Relaxed structures: LiMgCu12Al2

Biaxial strain was applied to LiMgCu12Al2 in the (010) plane. Positive strain is tensile. Indices refer to the conventional cell of the ordered crystal (Imm2). On the hexagonal axes of the simpler crystal in which Li and Mg aren't told apart, (010) is of the type {0001}. The atoms and the rest of the lattice relaxed, so that the only stress is the imposed one.

LiMgCu12Al2 (Imm2), relaxed in PBEsol (GPAW):
{"group": "Imm2", "cell": {"a": 5.164, "b": 8.453, "c": 8.909}, "sites": [["Al", "4d", 0, 0.2493, 0.6671], ["Cu", "2a", 0, 0, 0.4965], ["Cu", "2b", 0, 0.5, 0.4999], ["Cu", "4c", 0.2458, 0, 0.2468], ["Cu", "4c", 0.2495, 0, 0.7538], ["Cu", "4d", 0, 0.2474, 0.1702], ["Cu", "8e", 0.2451, 0.2534, 0.4155], ["Li", "2a", 0, 0, 0.9998], ["Mg", "2b", 0, 0.5, 0.9996]]}

LiMgCu12Al2 (Imm2), -1.6% biaxial strain in the (010) plane, relaxed in r2SCAN (VASP):
{"group": "Imm2", "cell": {"a": 5.083, "b": 8.522, "c": 8.77}, "sites": [["Al", "4d", 0, 0.2491, 0.667], ["Cu", "2a", 0, 0, 0.4969], ["Cu", "2b", 0, 0.5, 0.4998], ["Cu", "4c", 0.2457, 0, 0.2463], ["Cu", "4c", 0.2491, 0, 0.7543], ["Cu", "4d", 0, 0.2472, 0.1695], ["Cu", "8e", 0.2461, 0.2535, 0.4158], ["Li", "2a", 0, 0, 0.9998], ["Mg", "2b", 0, 0.5, 0.9997]]}

LiMgCu12Al2 (Imm2), -1.6% biaxial strain in the (010) plane, relaxed in PBEsol (GPAW):
{"group": "Imm2", "cell": {"a": 5.082, "b": 8.527, "c": 8.766}, "sites": [["Al", "4d", 0, 0.2492, 0.333], ["Cu", "2a", 0, 0, 0.5032], ["Cu", "2b", 0, 0.5, 0.5002], ["Cu", "4c", 0.2457, 0, 0.7537], ["Cu", "4c", 0.2493, 0, 0.2458], ["Cu", "4d", 0, 0.2471, 0.8305], ["Cu", "8e", 0.2462, 0.2535, 0.5842], ["Li", "2a", 0, 0, 0.0003], ["Mg", "2b", 0, 0.5, 0.0003]]}

LiMgCu12Al2 (Imm2), -0.8% biaxial strain in the (010) plane, relaxed in r2SCAN (VASP):
{"group": "Imm2", "cell": {"a": 5.125, "b": 8.485, "c": 8.841}, "sites": [["Al", "4d", 0, 0.2492, 0.333], ["Cu", "2a", 0, 0, 0.5031], ["Cu", "2b", 0, 0.5, 0.5001], ["Cu", "4c", 0.2457, 0, 0.7535], ["Cu", "4c", 0.2493, 0, 0.246], ["Cu", "4d", 0, 0.2473, 0.8301], ["Cu", "8e", 0.2456, 0.2534, 0.5844], ["Li", "2a", 0, 0, 0.0004], ["Mg", "2b", 0, 0.5, 0.0003]]}

LiMgCu12Al2 (Imm2), -0.8% biaxial strain in the (010) plane, relaxed in PBEsol (GPAW):
{"group": "Imm2", "cell": {"a": 5.123, "b": 8.49, "c": 8.838}, "sites": [["Al", "4d", 0, 0.2492, 0.333], ["Cu", "2a", 0, 0, 0.5034], ["Cu", "2b", 0, 0.5, 0.5002], ["Cu", "4c", 0.2457, 0, 0.7535], ["Cu", "4c", 0.2494, 0, 0.246], ["Cu", "4d", 0, 0.2472, 0.8302], ["Cu", "8e", 0.2457, 0.2535, 0.5844], ["Li", "2a", 0, 0, 0.0003], ["Mg", "2b", 0, 0.5, 0.0003]]}

LiMgCu12Al2 (Imm2), +0.8% biaxial strain in the (010) plane, relaxed in r2SCAN (VASP):
{"group": "Imm2", "cell": {"a": 5.207, "b": 8.416, "c": 8.984}, "sites": [["Al", "4d", 0, 0.2494, 0.667], ["Cu", "2a", 0, 0, 0.4967], ["Cu", "2b", 0, 0.5, 0.5], ["Cu", "4c", 0.2459, 0, 0.247], ["Cu", "4c", 0.2494, 0, 0.7535], ["Cu", "4d", 0, 0.2474, 0.1707], ["Cu", "8e", 0.2444, 0.2533, 0.4151], ["Li", "2a", 0, 0, 0.9999], ["Mg", "2b", 0, 0.5, 0.9996]]}

LiMgCu12Al2 (Imm2), +0.8% biaxial strain in the (010) plane, relaxed in PBEsol (GPAW):
{"group": "Imm2", "cell": {"a": 5.206, "b": 8.416, "c": 8.98}, "sites": [["Al", "4d", 0, 0.2493, 0.6671], ["Cu", "2a", 0, 0, 0.4964], ["Cu", "2b", 0, 0.5, 0.5], ["Cu", "4c", 0.2458, 0, 0.247], ["Cu", "4c", 0.2496, 0, 0.7535], ["Cu", "4d", 0, 0.2475, 0.1707], ["Cu", "8e", 0.2445, 0.2533, 0.4153], ["Li", "2a", 0, 0, 0.9997], ["Mg", "2b", 0, 0.5, 0.9996]]}

LiMgCu12Al2 (Imm2), +1.6% biaxial strain in the (010) plane, relaxed in r2SCAN (VASP):
{"group": "Imm2", "cell": {"a": 5.249, "b": 8.379, "c": 9.055}, "sites": [["Al", "4d", 0, 0.2494, 0.6672], ["Cu", "2a", 0, 0, 0.4968], ["Cu", "2b", 0, 0.5, 0.5001], ["Cu", "4c", 0.2459, 0, 0.2473], ["Cu", "4c", 0.2495, 0, 0.7532], ["Cu", "4d", 0, 0.2475, 0.1712], ["Cu", "8e", 0.2435, 0.2532, 0.4149], ["Li", "2a", 0, 0, 0.9995], ["Mg", "2b", 0, 0.5, 0.9996]]}

LiMgCu12Al2 (Imm2), +1.6% biaxial strain in the (010) plane, relaxed in PBEsol (GPAW):
{"group": "Imm2", "cell": {"a": 5.247, "b": 8.377, "c": 9.051}, "sites": [["Al", "4d", 0, 0.2493, 0.6671], ["Cu", "2a", 0, 0, 0.4963], ["Cu", "2b", 0, 0.5, 0.5], ["Cu", "4c", 0.2459, 0, 0.2472], ["Cu", "4c", 0.2497, 0, 0.7533], ["Cu", "4d", 0, 0.2476, 0.1712], ["Cu", "8e", 0.2437, 0.2532, 0.415], ["Li", "2a", 0, 0, 0.9997], ["Mg", "2b", 0, 0.5, 0.9996]]}

LiMgCu12Al2 (Imm2), +1.6% biaxial strain in the (010) plane, other dimensions held, relaxed in r2SCAN (VASP):
{"group": "Imm2", "cell": {"a": 5.249, "b": 8.451, "c": 9.055}, "sites": [["Al", "4d", 0, 0.2494, 0.6672], ["Cu", "2a", 0, 0, 0.497], ["Cu", "2b", 0, 0.5, 0.5001], ["Cu", "4c", 0.2458, 0, 0.2473], ["Cu", "4c", 0.2495, 0, 0.7533], ["Cu", "4d", 0, 0.2474, 0.1712], ["Cu", "8e", 0.2434, 0.2531, 0.4148], ["Li", "2a", 0, 0, 0.9994], ["Mg", "2b", 0, 0.5, 0.9996]]}

LiMgCu12Al2 (Imm2), +1.6% biaxial strain in the (010) plane, other dimensions held, relaxed in PBEsol (GPAW):
{"group": "Imm2", "cell": {"a": 5.247, "b": 8.453, "c": 9.051}, "sites": [["Al", "4d", 0, 0.2494, 0.6671], ["Cu", "2a", 0, 0, 0.4964], ["Cu", "2b", 0, 0.5, 0.5], ["Cu", "4c", 0.2457, 0, 0.2471], ["Cu", "4c", 0.2497, 0, 0.7534], ["Cu", "4d", 0, 0.2476, 0.1712], ["Cu", "8e", 0.2436, 0.2531, 0.415], ["Li", "2a", 0, 0, 0.9997], ["Mg", "2b", 0, 0.5, 0.9996]]}
